Relaxed structures: AuAsO3

In AuAsO3, one O atom in 24 (2-fold site) was replaced by F or Se. All runs used one cell of 40 atoms, in which the atoms and the lattice relaxed.

AuAsO3 (C2/m), relaxed in r2SCAN+SOC:
{"group": "C2/m", "cell": {"a": 4.973, "b": 8.401, "c": 6.326, "beta": 104.63}, "sites": [["As", "4h", 0, 0.3398, 0.5], ["Au", "4g", 0, 0.172, 0], ["O", "4i", 0.0612, 0.5, 0.3279], ["O", "8j", 0.1326, 0.187, 0.3374]]}

AuAsO3 (C2/m), relaxed in HSE06:
{"group": "C2/m", "cell": {"a": 4.971, "b": 8.404, "c": 6.32, "beta": 104.57}, "sites": [["As", "4h", 0, 0.3394, 0.5], ["Au", "4g", 0, 0.1725, 0], ["O", "4i", 0.06, 0.5, 0.3298], ["O", "8j", 0.1348, 0.1888, 0.3382]]}

AuAsO3 (C2/m), relaxed in HISS:
{"group": "C2/m", "cell": {"a": 4.934, "b": 8.359, "c": 6.274, "beta": 104.38}, "sites": [["As", "4h", 0, 0.3391, 0.5], ["Au", "4g", 0, 0.1717, 0], ["O", "4i", 0.0609, 0.5, 0.3313], ["O", "8j", 0.1366, 0.1898, 0.3383]]}

F substituting for O (2-fold site) in AuAsO3 (C2/m), 1 in 24, relaxed in r2SCAN:
40
Lattice="0 8.4509 0 4.1045 -4.2255 -6.1897 -5.8938 -4.2255 -6.2008" pbc="T T T"
Au -1.79 -7.007 -12.386
Au -1.79 -1.444 -12.386
O -1.651 -6.863 -10.293
O -2.012 -4.225 -10.337
O -1.651 -1.588 -10.293
As -2.619 -5.575 -9.296
As -2.619 -2.876 -9.296
As -0.071 -1.474 -9.34
As -0.071 1.474 -9.34
O -1.033 -2.632 -8.278
O -3.52 -1.581 -8.301
O 1.444 -1.595 -8.288
O -3.52 1.581 -8.301
O 1.444 1.595 -8.288
O -1.033 2.632 -8.278
O -3.187 -4.225 -8.238
O 1.834 -4.225 -8.25
F -0.735 0 -8.139
Au -0.89 -2.787 -6.186
Au -3.39 -1.444 -6.229
Au 1.6 -1.446 -6.196
Au -3.39 1.444 -6.229
Au 1.6 1.446 -6.196
Au -0.89 2.787 -6.186
O 1.386 4.225 -4.156
O -0.765 -2.643 -4.099
O -3.239 -1.566 -4.142
O 1.732 -1.591 -4.107
O -1.078 0 -4.149
O -3.239 1.566 -4.142
O 1.732 1.591 -4.107
O -0.765 2.643 -4.099
O -3.67 4.225 -4.035
As -1.656 -1.348 -3.098
As -1.656 1.348 -3.098
As 0.805 2.879 -3.102
As 0.805 5.572 -3.102
O -0.125 1.598 -2.083
O -0.125 6.853 -2.083
O 0.226 4.225 -2.047

F substituting for O (2-fold site) in AuAsO3 (C2/m), 1 in 24, relaxed in PBEsol:
40
Lattice="0 8.4813 0 4.1677 -4.2406 -6.155 -5.9186 -4.2406 -6.1223" pbc="T T T"
Au -1.751 -7.017 -12.273
Au -1.751 -1.465 -12.273
O -2 -4.241 -10.264
O -1.633 -6.892 -10.214
O -1.633 -1.589 -10.214
As -0.032 -1.473 -9.26
As -0.032 1.473 -9.26
As -2.603 -5.59 -9.206
As -2.603 -2.891 -9.206
O 1.902 -4.241 -8.163
O -1.001 -2.654 -8.186
O -3.505 -1.578 -8.203
O 1.508 -1.595 -8.206
O -3.505 1.578 -8.203
O 1.508 1.595 -8.206
O -1.001 2.654 -8.186
O -3.174 -4.241 -8.134
F -0.689 0 -8.048
Au -3.393 -1.462 -6.159
Au 1.641 -1.469 -6.151
Au -3.393 1.462 -6.159
Au 1.641 1.469 -6.151
Au -0.875 -2.786 -6.13
Au -0.875 2.786 -6.13
O -0.763 -2.662 -4.075
O -3.257 -1.563 -4.105
O 1.753 -1.589 -4.095
O -1.078 0 -4.13
O -3.257 1.563 -4.105
O 1.753 1.589 -4.095
O -0.763 2.662 -4.075
O 1.405 4.241 -4.15
O -3.69 4.241 -4.013
As -1.656 -1.348 -3.063
As -1.656 1.348 -3.063
As 0.826 2.894 -3.08
As 0.826 5.587 -3.08
O -0.103 1.597 -2.051
O -0.103 6.884 -2.051
O 0.248 4.241 -2.009

F substituting for O (2-fold site) in AuAsO3 (C2/m), 1 in 24, relaxed in r2SCAN+SOC:
40
Lattice="0 8.4453 0 4.1085 -4.2227 -6.1875 -5.8848 -4.2227 -6.1889" pbc="T T T"
Au -1.778 -7.001 -12.372
Au -1.778 -1.444 -12.372
O -1.643 -6.86 -10.282
O -2.001 -4.223 -10.325
O -1.643 -1.585 -10.282
As -2.609 -5.571 -9.284
As -2.609 -2.875 -9.284
As -0.062 -1.472 -9.331
As -0.062 1.472 -9.331
O -1.023 -2.632 -8.267
O -3.508 -1.579 -8.288
O 1.454 -1.593 -8.28
O -3.508 1.579 -8.288
O 1.454 1.593 -8.28
O -1.023 2.632 -8.267
O -3.179 -4.223 -8.227
O 1.841 -4.223 -8.243
F -0.728 0 -8.131
Au -0.884 -2.784 -6.179
Au -3.383 -1.445 -6.219
Au 1.605 -1.446 -6.191
Au -3.383 1.445 -6.219
Au 1.605 1.446 -6.191
Au -0.884 2.784 -6.179
O 1.391 4.223 -4.153
O -0.763 -2.643 -4.096
O -3.235 -1.564 -4.136
O 1.733 -1.588 -4.106
O -1.072 0 -4.144
O -3.235 1.564 -4.136
O 1.733 1.588 -4.106
O -0.763 2.643 -4.096
O -3.664 4.223 -4.029
As -1.652 -1.346 -3.093
As -1.652 1.346 -3.093
As 0.808 2.878 -3.099
As 0.808 5.568 -3.099
O -0.12 1.596 -2.08
O -0.12 6.849 -2.08
O 0.227 4.223 -2.046

F substituting for O (2-fold site) in AuAsO3 (C2/m), 1 in 24, relaxed in HSE06:
40
Lattice="0 8.4671 0 4.118 -4.2336 -6.194 -5.8852 -4.2336 -6.1866" pbc="T T T"
Au -1.767 -7.012 -12.378
Au -1.767 -1.455 -12.378
O -1.628 -6.854 -10.289
O -2.011 -4.234 -10.319
O -1.628 -1.613 -10.289
As -2.606 -5.586 -9.289
As -2.606 -2.881 -9.289
As -0.055 -1.482 -9.335
As -0.055 1.482 -9.335
O 1.865 -4.234 -8.26
O -1.029 -2.62 -8.276
O -3.513 -1.602 -8.292
O 1.453 -1.621 -8.287
O -3.513 1.602 -8.292
O 1.453 1.621 -8.287
O -1.029 2.62 -8.276
O -3.165 -4.234 -8.244
F -0.711 0 -8.147
Au -0.881 -2.796 -6.18
Au -3.376 -1.45 -6.22
Au 1.608 -1.451 -6.195
Au -3.376 1.45 -6.22
Au 1.608 1.451 -6.195
Au -0.881 2.796 -6.18
O -0.747 -2.631 -4.09
O -3.221 -1.585 -4.136
O 1.744 -1.612 -4.105
O -1.076 0 -4.129
O -3.221 1.585 -4.136
O 1.744 1.612 -4.105
O -0.747 2.631 -4.09
O 1.384 4.234 -4.14
O -3.681 4.234 -4.007
As -1.648 -1.351 -3.091
As -1.648 1.351 -3.091
As 0.812 2.884 -3.099
As 0.812 5.583 -3.099
O -0.125 1.619 -2.081
O 0.242 4.234 -2.057
O -0.125 6.848 -2.081

Se substituting for O (2-fold site) in AuAsO3 (C2/m), 1 in 24, relaxed in r2SCAN:
40
Lattice="0 8.5577 0 4.1146 -4.2789 -6.1202 -5.8937 -4.2789 -6.1224" pbc="T T T"
O -2.083 -4.279 -10.302
O -1.652 -6.916 -10.175
O -1.652 -1.642 -10.175
As -2.611 -5.619 -9.211
As -2.611 -2.939 -9.211
As -0.079 -1.454 -9.161
As -0.079 1.454 -9.161
O -1.03 -5.692 -8.232
O -3.256 -4.279 -8.189
O 1.89 -4.279 -8.156
O -1.03 -2.866 -8.232
O 1.554 -1.675 -8.202
O -3.515 -1.622 -8.208
O -3.515 1.622 -8.208
O 1.554 1.675 -8.202
Se -0.834 0 -7.376
Au -0.906 -2.867 -6.159
Au -0.906 2.867 -6.159
Au -5.886 -2.81 -6.131
Au -3.406 -1.491 -6.136
Au 1.634 -1.512 -6.139
Au -3.406 1.491 -6.136
Au 1.634 1.512 -6.139
Au -5.886 2.81 -6.131
O -0.745 -2.653 -4.09
O -3.252 -1.616 -4.076
O 1.733 -1.637 -4.083
O -1.099 0 -4.147
O -3.252 1.616 -4.076
O 1.733 1.637 -4.083
O -0.745 2.653 -4.09
O 1.391 4.279 -4.133
O -3.68 4.279 -4.006
As -1.651 -1.357 -3.078
As -1.651 1.357 -3.078
As 0.818 2.919 -3.083
As 0.818 5.639 -3.083
O -0.085 1.606 -2.093
O -0.085 6.952 -2.093
O 0.237 4.279 -2.033

Se substituting for O (2-fold site) in AuAsO3 (C2/m), 1 in 24, relaxed in PBEsol:
40
Lattice="0 8.5692 0 4.1642 -4.2846 -6.0956 -5.9068 -4.2846 -6.0588" pbc="T T T"
O -2.07 -4.285 -10.246
O -1.638 -6.933 -10.117
O -1.638 -1.636 -10.117
As -2.593 -5.623 -9.139
As -2.593 -2.946 -9.139
As -0.046 -1.444 -9.098
As -0.046 1.444 -9.098
O -0.998 -5.687 -8.163
O -0.998 -2.882 -8.163
O -3.242 -4.285 -8.102
O 1.944 -4.285 -8.087
O 1.612 -1.661 -8.145
O -3.489 -1.608 -8.132
O -3.489 1.608 -8.132
O 1.612 1.661 -8.145
Se -0.778 0 -7.247
Au -0.89 -2.861 -6.119
Au -3.392 -1.496 -6.085
Au 1.66 -1.519 -6.106
Au -3.392 1.496 -6.085
Au 1.66 1.519 -6.106
Au -0.89 2.861 -6.119
O -0.743 -2.664 -4.074
O 1.745 -1.629 -4.072
O -1.097 0 -4.133
O 1.745 1.629 -4.072
O -0.743 2.664 -4.074
O 1.405 4.285 -4.135
O -3.266 -1.612 -4.047
O -3.266 1.612 -4.047
O -3.7 4.285 -3.998
As -1.651 -1.357 -3.05
As -1.651 1.357 -3.05
As 0.836 2.927 -3.068
As 0.836 5.642 -3.068
O -0.063 1.601 -2.066
O -0.063 6.969 -2.066
O 0.255 4.285 -2.002
Au 0.005 1.504 -0.01
Au 0.005 7.065 -0.01

Se substituting for O (2-fold site) in AuAsO3 (C2/m), 1 in 24, relaxed in r2SCAN+SOC:
40
Lattice="0 8.5524 0 4.1187 -4.2762 -6.1177 -5.8858 -4.2762 -6.1107" pbc="T T T"
O -2.074 -4.276 -10.29
O -1.645 -6.912 -10.165
O -1.645 -1.64 -10.165
As -2.602 -5.615 -9.199
As -2.602 -2.938 -9.199
As -0.07 -1.451 -9.151
As -0.07 1.451 -9.151
O -1.022 -5.686 -8.22
O -3.251 -4.276 -8.179
O -1.022 -2.866 -8.22
O 1.566 -1.673 -8.193
O -3.505 -1.621 -8.195
O -3.505 1.621 -8.195
O 1.566 1.673 -8.193
O 1.898 -4.276 -8.15
Se -0.824 0 -7.36
Au -0.902 -2.866 -6.152
Au -0.902 2.866 -6.152
Au -5.877 -2.805 -6.12
Au -3.399 -1.494 -6.126
Au 1.642 -1.519 -6.135
Au -3.399 1.494 -6.126
Au 1.642 1.519 -6.135
Au -5.877 2.805 -6.12
O -0.744 -2.653 -4.087
O -3.249 -1.615 -4.069
O 1.733 -1.635 -4.083
O -1.095 0 -4.142
O -3.249 1.615 -4.069
O 1.733 1.635 -4.083
O -0.744 2.653 -4.087
O 1.395 4.276 -4.13
O -3.674 4.276 -4
As -1.647 -1.356 -3.073
As -1.647 1.356 -3.073
As 0.821 2.918 -3.081
As 0.821 5.635 -3.081
O -0.08 1.604 -2.091
O -0.08 6.949 -2.091
O 0.238 4.276 -2.032

Se substituting for O (2-fold site) in AuAsO3 (C2/m), 1 in 24, relaxed in HSE06:
40
Lattice="0 8.5537 0 4.1168 -4.2768 -6.1243 -5.868 -4.2768 -6.1071" pbc="T T T"
O -2.068 -4.277 -10.277
O -1.624 -6.898 -10.159
O -1.624 -1.656 -10.159
As -2.586 -5.619 -9.199
As -2.586 -2.935 -9.199
As -0.06 -1.463 -9.156
As -0.06 1.463 -9.156
O -1.013 -5.708 -8.229
O -3.218 -4.277 -8.186
O 1.915 -4.277 -8.168
O -1.013 -2.845 -8.229
O 1.556 -1.692 -8.207
O -3.492 -1.635 -8.199
O -3.492 1.635 -8.199
O 1.556 1.692 -8.207
Se -0.803 0 -7.406
Au -0.889 -2.856 -6.151
Au -0.889 2.856 -6.151
Au -3.381 -1.492 -6.128
Au 1.628 -1.498 -6.136
Au -3.381 1.492 -6.128
Au 1.628 1.498 -6.136
O -0.732 -2.639 -4.08
O -3.232 -1.626 -4.068
O 1.741 -1.65 -4.078
O -1.095 0 -4.13
O -3.232 1.626 -4.068
O 1.741 1.65 -4.078
O -0.732 2.639 -4.08
O 1.386 4.277 -4.119
O -3.678 4.277 -3.978
As -1.639 -1.359 -3.074
As -1.639 1.359 -3.074
As 0.823 2.914 -3.081
As 0.823 5.639 -3.081
O -0.086 1.623 -2.093
O -0.086 6.931 -2.093
O 0.252 4.277 -2.044
Au 0.003 1.479 -0.007
Au 0.003 7.074 -0.007

Se substituting for O (2-fold site) in AuAsO3 (C2/m), 1 in 24, relaxed in HISS:
40
Lattice="0 8.5125 0 4.0679 -4.2562 -6.0747 -5.8375 -4.2562 -6.0841" pbc="T T T"
O -2.073 -4.256 -10.208
O -1.626 -6.853 -10.099
O -1.626 -1.66 -10.099
As -2.589 -5.593 -9.148
As -2.589 -2.919 -9.148
As -0.084 -1.458 -9.098
As -0.084 1.458 -9.098
O -1.036 -5.692 -8.178
O -3.217 -4.256 -8.153
O -1.036 -2.821 -8.178
O 1.511 -1.693 -8.15
O -3.499 -1.639 -8.157
O -3.499 1.639 -8.157
O 1.511 1.693 -8.15
O 1.873 -4.256 -8.121
Se -0.841 0 -7.398
Au -5.83 -2.798 -6.092
Au -0.897 -2.847 -6.11
Au -3.372 -1.476 -6.096
Au 1.605 -1.485 -6.093
Au -3.372 1.476 -6.096
Au 1.605 1.485 -6.093
Au -5.83 2.798 -6.092
Au -0.897 2.847 -6.11
O -0.728 -2.619 -4.053
O -1.093 0 -4.097
O -0.728 2.619 -4.053
O 1.368 4.256 -4.078
O 1.728 -1.65 -4.048
O -3.206 -1.625 -4.048
O -3.206 1.625 -4.048
O 1.728 1.65 -4.048
O -3.654 4.256 -3.95
As -1.635 -1.353 -3.059
As -1.635 1.353 -3.059
As 0.808 2.898 -3.059
As 0.808 5.614 -3.059
O -0.102 1.623 -2.082
O -0.102 6.889 -2.082
O 0.24 4.256 -2.04
